Relaxed structures: ZnPbBi2

In ZnPbBi2, every Zn atom was replaced by Mg, Cu or Hg. Each began in the structure of ZnPbBi2, and the atoms and the lattice relaxed within its symmetry.

ZnPbBi2 (P4/mmm), unstable to distortion according to a learned potential, relaxed in PBEsol (GPAW):
{"group": "P4/mmm", "cell": {"a": 3.898, "c": 7.047}, "sites": [["Bi", "2h", 0.5, 0.5, 0.2791], ["Pb", "1a", 0, 0, 0], ["Zn", "1b", 0, 0, 0.5]]}
